Relaxed structures: CrSiTe3

In a sheet of CrSiTe3, every Si atom was replaced by Ge or Sn. Each began in the structure of CrSiTe3, and the atoms and the in-plane lattice relaxed within its symmetry.

A sheet of CrSiTe3, spin-polarized, relaxed in PBEsol (VASP):
10
Lattice="6.722 0 0 -3.361 5.8214 0 0 0 16.4079" pbc="T T F"
Te 4.258 0 6.501
Te 1.232 2.134 6.501
Te -2.129 3.687 6.501
Si 0 0 7.067
Cr 3.361 1.94 8.204
Cr 0 3.881 8.204
Si 0 0 9.341
Te 2.464 0 9.907
Te -1.232 2.134 9.907
Te 2.129 3.687 9.907

A sheet of CrSiTe3, spin-polarized, relaxed in LDA (CP2K):
10
Lattice="6.697 0 0 -3.3485 5.7998 0 0 0 16.4079" pbc="T T F"
Te 4.248 0 6.509
Te 1.224 2.121 6.509
Te -2.124 3.679 6.509
Si 0 0 7.078
Cr 3.349 1.933 8.204
Cr 0 3.867 8.204
Si 0 0 9.33
Te 2.449 0 9.899
Te -1.224 2.121 9.899
Te 2.124 3.679 9.899

A sheet of CrGeTe3, spin-polarized, relaxed in PBEsol (VASP):
10
Lattice="6.788 0 0 -3.394 5.8786 0 0 0 16.5299" pbc="T T F"
Te 4.237 0 6.565
Te 1.275 2.209 6.565
Te -2.119 3.67 6.565
Ge 0 0 7.07
Cr 3.394 1.96 8.265
Cr 0 3.919 8.265
Ge 0 0 9.46
Te 2.551 0 9.965
Te -1.275 2.209 9.965
Te 2.119 3.67 9.965

A sheet of CrGeTe3, spin-polarized, relaxed in LDA (CP2K):
10
Lattice="6.7608 0 0 -3.3804 5.855 0 0 0 16.5299" pbc="T T F"
Te 4.231 0 6.573
Te 1.265 2.191 6.573
Te -2.116 3.664 6.573
Ge 0 0 7.088
Cr 3.38 1.952 8.265
Cr 0 3.903 8.265
Ge 0 0 9.442
Te 2.53 0 9.957
Te -1.265 2.191 9.957
Te 2.116 3.664 9.957

A sheet of CrSnTe3, spin-polarized, relaxed in PBEsol (VASP):
10
Lattice="6.9632 0 0 -3.4816 6.0303 0 0 0 16.6176" pbc="T T F"
Te 4.198 0 6.595
Te 1.383 2.395 6.595
Te -2.099 3.635 6.595
Sn 0 0 6.939
Cr 3.482 2.01 8.309
Cr 0 4.02 8.309
Sn 0 0 9.679
Te 2.765 0 10.022
Te -1.383 2.395 10.022
Te 2.099 3.635 10.022

A sheet of CrSnTe3, spin-polarized, relaxed in LDA (CP2K):
10
Lattice="6.9349 0 0 -3.4675 6.0058 0 0 0 16.6176" pbc="T T F"
Te 4.2 0 6.604
Te 1.367 2.369 6.604
Te -2.1 3.637 6.604
Sn 0 0 6.969
Cr 3.467 2.002 8.309
Cr 0 4.004 8.309
Sn 0 0 9.648
Te 2.735 0 10.014
Te -1.367 2.369 10.014
Te 2.1 3.637 10.014

A sheet of CrGeTe3, held on the lattice of CrSiTe3, spin-polarized, relaxed in PBEsol (VASP):
10
Lattice="6.7219 0 0 -3.361 5.8214 0 0 0 16.4079" pbc="T T F"
Te 4.185 0 6.485
Te 1.268 2.197 6.485
Te -2.093 3.624 6.485
Ge 0 0 7.009
Cr 3.361 1.94 8.204
Cr 0 3.881 8.204
Ge 0 0 9.399
Te 2.537 0 9.923
Te -1.268 2.197 9.923
Te 2.093 3.624 9.923

A sheet of CrGeTe3, held on the lattice of CrSiTe3, spin-polarized, relaxed in LDA (CP2K):
10
Lattice="6.6972 0 0 -3.3486 5.7999 0 0 0 16.4079" pbc="T T F"
Te 4.182 0 6.494
Te 1.257 2.178 6.494
Te -2.091 3.622 6.494
Ge 0 0 7.027
Cr 3.349 1.933 8.204
Cr 0 3.867 8.204
Ge 0 0 9.38
Te 2.515 0 9.913
Te -1.257 2.178 9.913
Te 2.091 3.622 9.913
